Crystal record: Re3WTe2S2Se4 (Pm)

Re3WTe2S2Se4 was derived from WSSe (Pnnm; itself made from WSe2 by substitution) by replacing 75% of the W by Mo in an ordered pattern, then making a 2 + 2 superlattice of S and Te (001) planes (on the ordered crystal's own axes), then replacing Mo by Re.

How was it computed?
r2SCAN+rVV10: meta-GGA DFT (VASP), gave the structure
M11-L: meta-GGA DFT (VASP), at the r2SCAN+rVV10 geometry

Computing times, on virtual CPUs of a shared Intel Xeon server
Method | k-points | One run
r2SCAN+rVV10 (VASP) | 10×6×3 | 4.6 min on 8 CPUs
revTPSS (VASP) | 10×6×3 | 9.6 min on 4 CPUs
M11-L (VASP) | 10×6×3 | 21 min on 8 CPUs
One run is the wall time to compute the 12-atom cell from scratch, at fixed geometry with those k-points, plus any analysis of its bands, orbitals and charges, which differs between methods.

A machine-learned potential finds that this structure, once disturbed, distorts and gains at least 15 meV per atom. The formation energy's elemental references include the S8 molecule. M11-L is a meta-GGA of the Minnesota family, with one local exchange at short range and another at long range. The density of states is a broadened average over interpolated bands, and can be 20% or more from the value at the Fermi level itself.

Where are the atoms?
data_Re3WTe2S2Se4
_symmetry_space_group_name_H-M 'Pm'
_symmetry_Int_Tables_number 6
_cell_length_a 5.984
_cell_length_b 3.203
_cell_length_c 13.515
_cell_angle_alpha 90
_cell_angle_beta 92.28
_cell_angle_gamma 90
loop_
_atom_site_label
_atom_site_fract_x
_atom_site_fract_y
_atom_site_fract_z
Te1 0.6448 0.5 0.3832
S1 0.8794 0 0.8412
Te2 0.1241 0 0.1016
S2 0.3474 0.5 0.6299
Se1 0.6211 0.5 0.1485
Se2 0.8614 0 0.632
Se3 0.1525 0 0.3895
Se4 0.3707 0.5 0.8744
Re1 0.8583 0 0.2549
Re2 0.6552 0.5 0.7443
W1 0.2626 0.5 0.2557
Re3 0.2226 0 0.7447

What does the calculation predict?
Method | Formation energy (eV/atom) | Volume per atom (Å³) | Density of states within 0.4 eV of E_F (states/eV per atom)
r2SCAN+rVV10 | −0.239 | 21.57 | 0.34
M11-L | n/a | n/a | 0.24

It has no band gap in r2SCAN+rVV10.